Trigonal Ag4AlGa from first principles

This crystal was modelled from Ag2Al (P-62m) by replacing 50% of the Al by Ga in an ordered pattern.

r2SCAN: meta-GGA DFT (our DFT code), gave the structure
PBEsol: plane-wave DFT (our DFT code), relaxed for itself
PET-OMat-S: machine-learned potential, relaxed for itself

Computing times, on virtual CPUs of a shared Intel Xeon server
Method | k-points | One run
r2SCAN (our DFT code) | 6×5×5 | 3 min on 4 CPUs
r2SCAN (VASP) | 6×5×5 | not given
PBEsol (our DFT code) | 6×5×5 | 3.5 min on 2 CPUs
r2SCAN-L (VASP) | 6×5×5 | not given
r2SCAN+rVV10 (our DFT code) | 6×5×5 | 3.8 min on 2 CPUs
HSE12s (our DFT code) | 6×5×5 | 4.4 min on 16 CPUs
HSE06 (our DFT code) | 6×5×5 | 4.9 min on 16 CPUs
PET-OMat-S | n/a | under 1 s on 1 CPU
One run is the wall time to compute the 18-atom cell from scratch, at fixed geometry with those k-points, plus any analysis of its bands, orbitals and charges, which differs between methods.

The density of states is a broadened average over interpolated bands, and can be 20% or more from the value at the Fermi level itself.

The crystal is trigonal (P321). Its primitive cell in POSCAR format:
Ag4AlGa
1.0
0 0 5.7218
7.7649 0 0
3.8825 6.7246 0
Ga Al Ag
3 3 12
Direct
0 0 0
0.2505 0.3333 0.3333
0.7495 0.6667 0.6667
0.5 0 0
0.7498 0.3333 0.3333
0.2502 0.6667 0.6667
0 0.3682 0.6318
0.5 0.3634 0.6366
0 0.6318 0
0.5 0.6366 0
0 0 0.3682
0.5 0 0.3634
0.2511 0.7001 0.3036
0.7489 0.6964 0.2999
0.2511 0.3036 0.9963
0.7489 0.2999 0.0037
0.2511 0.9963 0.7001
0.7489 0.0037 0.6964

At 0 K, PET-OMat-S finds no imaginary vibration in a supercell of 36 atoms.

Formation energy (eV/atom): r2SCAN gives −0.032, PBEsol gives −0.096, PET-OMat-S gives −0.072
Volume per atom (Å³): r2SCAN gives 16.60, PBEsol gives 16.16, PET-OMat-S gives 17.11
Bulk modulus (GPa): PET-OMat-S gives 86
Density of states within 0.4 eV of E_F (states/eV per atom): r2SCAN gives 0.28, PBEsol gives 0.29

It has no band gap in r2SCAN. It has none in HSE12s or HSE06 either.